Relaxed structures: Y5Co2Pt

One point defect at a time was put into Y5Co2Pt: Pt-on-Co antisite; Pt vacancy. The perfect cell has 32 atoms. Its lattice was held, and the atoms relaxed.

Y5Co2Pt (Fmmm), relaxed in r2SCAN:
{"group": "Fmmm", "cell": {"a": 10.085, "b": 10.086, "c": 14.42}, "sites": [["Co", "8g", 0.108, 0, 0], ["Co", "8h", 0, 0.1079, 0.5], ["Pt", "8f", 0.25, 0.25, 0.25], ["Y", "8e", 0.25, 0.25, 0], ["Y", "16m", 0, 0.1778, 0.1411], ["Y", "16n", 0.1778, 0, 0.3588]]}

A neutral Pt-on-Co antisite in Y5Co2Pt (Fmmm), 32-atom cell, relaxed in r2SCAN:
{"group": "Amm2", "cell": {"a": 10.086, "b": 14.42, "c": 10.085}, "sites": [["Co", "2a", 0, 0, 0.1417], ["Co", "2a", 0, 0, 0.356], ["Co", "2b", 0.5, 0, 0.8748], ["Co", "4c", 0.1082, 0, 0.7506], ["Co", "4c", 0.392, 0, 0.2487], ["Pt", "2b", 0.5, 0, 0.6314], ["Pt", "8f", 0.2498, 0.2489, 0.5001], ["Y", "4c", 0.2438, 0, 0.4931], ["Y", "4c", 0.2485, 0, 0.0056], ["Y", "4d", 0, 0.1409, 0.9282], ["Y", "4d", 0, 0.1421, 0.5732], ["Y", "4e", 0.5, 0.1421, 0.0725], ["Y", "4e", 0.5, 0.1433, 0.4219], ["Y", "8f", 0.1765, 0.144, 0.2492], ["Y", "8f", 0.3193, 0.14, 0.7529]]}

A neutral Pt-on-Co antisite in Y5Co2Pt (Fmmm), 32-atom cell, relaxed in PBEsol:
{"group": "Amm2", "cell": {"a": 10.017, "b": 14.048, "c": 10.015}, "sites": [["Co", "2a", 0, 0, 0.1382], ["Co", "2a", 0, 0, 0.359], ["Co", "2b", 0.5, 0, 0.8792], ["Co", "4c", 0.1113, 0, 0.7504], ["Co", "4c", 0.3886, 0, 0.2487], ["Pt", "2b", 0.5, 0, 0.6293], ["Pt", "8f", 0.2491, 0.2488, 0.5], ["Y", "4c", 0.244, 0, 0.4946], ["Y", "4c", 0.2492, 0, 0.0039], ["Y", "4d", 0, 0.1405, 0.9267], ["Y", "4d", 0, 0.1417, 0.5745], ["Y", "4e", 0.5, 0.142, 0.0741], ["Y", "4e", 0.5, 0.1431, 0.4201], ["Y", "8f", 0.1754, 0.1427, 0.2489], ["Y", "8f", 0.3215, 0.14, 0.7531]]}

A neutral Pt vacancy in Y5Co2Pt (Fmmm), 32-atom cell, relaxed in r2SCAN:
{"group": "C222", "cell": {"a": 10.085, "b": 14.42, "c": 10.086}, "sites": [["Co", "4k", 0.25, 0.25, 0.1393], ["Co", "4k", 0.25, 0.25, 0.3556], ["Co", "8l", 0.1416, 0.2478, 0.7539], ["Pt", "2b", 0, 0.5, 0], ["Pt", "2c", 0, 0.5, 0.5], ["Pt", "2d", 0, 0, 0.5], ["Y", "4g", 0, 0.2547, 0], ["Y", "4h", 0, 0.2546, 0.5], ["Y", "8l", 0.071, 0.1119, 0.2566], ["Y", "8l", 0.0758, 0.3928, 0.2503], ["Y", "8l", 0.2471, 0.3895, 0.9272], ["Y", "8l", 0.2478, 0.1086, 0.5742]]}

A neutral Pt vacancy in Y5Co2Pt (Fmmm), 32-atom cell, relaxed in PBEsol:
{"group": "C222", "cell": {"a": 10.015, "b": 14.048, "c": 10.017}, "sites": [["Co", "4k", 0.25, 0.25, 0.1367], ["Co", "4k", 0.25, 0.25, 0.3609], ["Co", "8l", 0.1376, 0.2485, 0.7534], ["Pt", "2b", 0, 0.5, 0], ["Pt", "2c", 0, 0.5, 0.5], ["Pt", "2d", 0, 0, 0.5], ["Y", "4g", 0, 0.2545, 0], ["Y", "4h", 0, 0.2535, 0.5], ["Y", "8l", 0.0734, 0.1119, 0.2556], ["Y", "8l", 0.0762, 0.3919, 0.2504], ["Y", "8l", 0.2473, 0.3891, 0.9256], ["Y", "8l", 0.2485, 0.1092, 0.5753]]}
